Relaxed structures: TaPd3

The amount of Sn in TaPd3 was varied, by putting it in place of one Ta atom in cells of 36 and 20 atoms. In each cell the atoms and the lattice relaxed.

TaPd3 (I4/mmm), relaxed in HISS:
{"group": "I4/mmm", "cell": {"a": 3.879, "c": 7.979}, "sites": [["Pd", "2b", 0, 0, 0.5], ["Pd", "4d", 0, 0.5, 0.25], ["Ta", "2a", 0, 0, 0]]}

Sn substituting for Ta in TaPd3 (I4/mmm), 11.1% Sn, relaxed in r2SCAN:
{"group": "I4/mmm", "cell": {"a": 11.729, "c": 7.992}, "sites": [["Pd", "2b", 0, 0, 0.5], ["Pd", "4d", 0, 0.5, 0.25], ["Pd", "8h", 0.17, 0.17, 0], ["Pd", "8j", 0, 0.3342, 0.5], ["Pd", "16k", 0.1664, 0.3336, 0.25], ["Pd", "16n", 0, 0.168, 0.2545], ["Sn", "2a", 0, 0, 0], ["Ta", "8h", 0.1678, 0.1678, 0.5], ["Ta", "8i", 0, 0.3331, 0]]}

Sn substituting for Ta in TaPd3 (I4/mmm), 11.1% Sn, relaxed in PBEsol:
{"group": "I4/mmm", "cell": {"a": 11.665, "c": 7.941}, "sites": [["Pd", "2b", 0, 0, 0.5], ["Pd", "4d", 0, 0.5, 0.25], ["Pd", "8h", 0.1699, 0.1699, 0], ["Pd", "8j", 0, 0.3341, 0.5], ["Pd", "16k", 0.1664, 0.3336, 0.25], ["Pd", "16n", 0, 0.1679, 0.2543], ["Sn", "2a", 0, 0, 0], ["Ta", "8h", 0.1677, 0.1677, 0.5], ["Ta", "8i", 0, 0.333, 0]]}

Sn substituting for Ta in TaPd3 (I4/mmm), 11.1% Sn, relaxed in r2SCAN+SOC:
{"group": "I4/mmm", "cell": {"a": 11.731, "c": 7.989}, "sites": [["Pd", "2b", 0, 0, 0.5], ["Pd", "4d", 0, 0.5, 0.25], ["Pd", "8h", 0.17, 0.17, 0], ["Pd", "8j", 0, 0.3343, 0.5], ["Pd", "16k", 0.1664, 0.3336, 0.25], ["Pd", "16n", 0, 0.168, 0.2545], ["Sn", "2a", 0, 0, 0], ["Ta", "8h", 0.1678, 0.1678, 0.5], ["Ta", "8i", 0, 0.3331, 0]]}

Sn substituting for Ta in TaPd3 (I4/mmm), 11.1% Sn, relaxed in HSE06:
{"group": "I4/mmm", "cell": {"a": 11.701, "c": 7.989}, "sites": [["Pd", "2b", 0, 0, 0.5], ["Pd", "4d", 0, 0.5, 0.25], ["Pd", "8h", 0.1701, 0.1701, 0], ["Pd", "8j", 0, 0.3344, 0.5], ["Pd", "16k", 0.1664, 0.3336, 0.25], ["Pd", "16n", 0, 0.1679, 0.2546], ["Sn", "2a", 0, 0, 0], ["Ta", "8h", 0.1679, 0.1679, 0.5], ["Ta", "8i", 0, 0.333, 0]]}

Sn substituting for Ta in TaPd3 (I4/mmm), 11.1% Sn, relaxed in HISS:
{"group": "I4/mmm", "cell": {"a": 11.677, "c": 7.971}, "sites": [["Pd", "2b", 0, 0, 0.5], ["Pd", "4d", 0, 0.5, 0.25], ["Pd", "8h", 0.1699, 0.1699, 0], ["Pd", "8j", 0, 0.3344, 0.5], ["Pd", "16k", 0.1664, 0.3336, 0.25], ["Pd", "16n", 0, 0.1678, 0.2545], ["Sn", "2a", 0, 0, 0], ["Ta", "8h", 0.168, 0.168, 0.5], ["Ta", "8i", 0, 0.333, 0]]}

Sn substituting for Ta in TaPd3 (I4/mmm), 20% Sn, relaxed in r2SCAN:
{"group": "I4/m", "cell": {"a": 8.777, "c": 7.968}, "sites": [["Pd", "2b", 0, 0, 0.5], ["Pd", "4d", 0, 0.5, 0.25], ["Pd", "8h", 0.1015, 0.3077, 0], ["Pd", "16i", 0.1005, 0.799, 0.2528], ["Sn", "2a", 0, 0, 0], ["Ta", "8h", 0.0986, 0.3009, 0.5]]}

Sn substituting for Ta in TaPd3 (I4/mmm), 20% Sn, relaxed in PBEsol:
{"group": "I4/m", "cell": {"a": 8.727, "c": 7.92}, "sites": [["Pd", "2b", 0, 0, 0.5], ["Pd", "4d", 0, 0.5, 0.25], ["Pd", "8h", 0.1015, 0.3075, 0], ["Pd", "16i", 0.1004, 0.7989, 0.2527], ["Sn", "2a", 0, 0, 0], ["Ta", "8h", 0.0989, 0.3009, 0.5]]}

Sn substituting for Ta in TaPd3 (I4/mmm), 20% Sn, relaxed in r2SCAN+SOC:
{"group": "I4/m", "cell": {"a": 8.778, "c": 7.965}, "sites": [["Pd", "2b", 0, 0, 0.5], ["Pd", "4d", 0, 0.5, 0.25], ["Pd", "8h", 0.1015, 0.3077, 0], ["Pd", "16i", 0.1005, 0.799, 0.2527], ["Sn", "2a", 0, 0, 0], ["Ta", "8h", 0.0987, 0.301, 0.5]]}

Sn substituting for Ta in TaPd3 (I4/mmm), 20% Sn, relaxed in HSE06:
{"group": "I4/m", "cell": {"a": 8.757, "c": 7.964}, "sites": [["Pd", "2b", 0, 0, 0.5], ["Pd", "4d", 0, 0.5, 0.25], ["Pd", "8h", 0.1017, 0.308, 0], ["Pd", "16i", 0.1004, 0.799, 0.2526], ["Sn", "2a", 0, 0, 0], ["Ta", "8h", 0.0987, 0.3011, 0.5]]}

Sn substituting for Ta in TaPd3 (I4/mmm), 20% Sn, relaxed in HISS:
{"group": "I4/m", "cell": {"a": 8.74, "c": 7.944}, "sites": [["Pd", "2b", 0, 0, 0.5], ["Pd", "4d", 0, 0.5, 0.25], ["Pd", "8h", 0.1019, 0.3078, 0], ["Pd", "16i", 0.1003, 0.7991, 0.2523], ["Sn", "2a", 0, 0, 0], ["Ta", "8h", 0.0987, 0.3011, 0.5]]}
